Relaxed structures: Sc5In2N7

In Sc5In2N7, one In atom in 4 was replaced by Sn or Hg. All runs used one cell of 28 atoms, in which the atoms and the lattice relaxed.

Sn substituting for In in Sc5In2N7 (Immm), 1 in 4, relaxed in PBEsol (VASP):
28
Lattice="3.2018 0 -4.532 3.2015 0 4.5318 1.6009 -11.1493 -2.266" pbc="T T T"
N 4.803 -11.143 -4.539
Sc 3.202 -9.594 -4.532
N 4.803 -7.969 -4.469
Sc 3.202 -6.372 -4.532
In 3.202 -3.177 -4.532
Sc 3.202 -0.008 -4.532
N 3.232 -9.559 -2.266
N 6.374 -9.559 -2.266
In 1.601 -7.965 -2.266
Sn 4.803 -7.968 -2.266
N 3.232 -6.352 -2.266
N 6.373 -6.352 -2.266
Sc 1.601 -4.754 -2.266
Sc 4.803 -4.741 -2.266
N 3.199 -3.2 -2.265
Sc 1.601 -1.566 -2.266
Sc 4.803 -1.564 -2.266
N 4.802 -7.969 -0.063
N 4.802 -11.143 0.007
Sc 3.202 -9.594 0
Sc 3.202 -6.373 0
N 1.601 -4.872 -0.01
N 4.803 -4.872 0.01
In 3.202 -3.18 0
N 1.598 -1.511 0
N 4.805 -1.511 -0.001
Sc 3.202 -0.024 0
N 3.204 -3.2 2.265

Hg substituting for In in Sc5In2N7 (Immm), 1 in 4, spin-polarized, relaxed in PBEsol (VASP):
28
Lattice="3.2239 0 -4.5359 3.224 0 4.5359 1.612 -11.2049 -2.2679" pbc="T T T"
N 4.836 -8.027 -4.628
Sc 3.224 -9.612 -4.536
Sc 3.224 -6.401 -4.536
In 3.224 -3.216 -4.536
Sc 3.224 -0.032 -4.536
Sc 4.836 -11.194 -2.268
N 3.176 -9.759 -2.268
N 6.496 -9.759 -2.268
In 1.612 -7.998 -2.268
Hg 4.836 -7.996 -2.268
N 3.18 -6.225 -2.268
N 6.492 -6.225 -2.268
Sc 1.612 -4.777 -2.268
Sc 4.836 -4.819 -2.268
N 3.223 -3.159 -2.269
Sc 1.612 -1.582 -2.268
Sc 4.836 -1.591 -2.268
N 3.224 -0.007 -2.256
Sc 3.224 -9.613 0
Sc 3.224 -6.399 0
N 1.612 -4.893 0.015
N 4.836 -4.893 -0.015
In 3.224 -3.209 0
N 1.615 -1.542 0
N 4.833 -1.542 0
N 4.836 -8.027 0.092
N 3.225 -3.159 2.269
N 3.224 -0.007 2.256
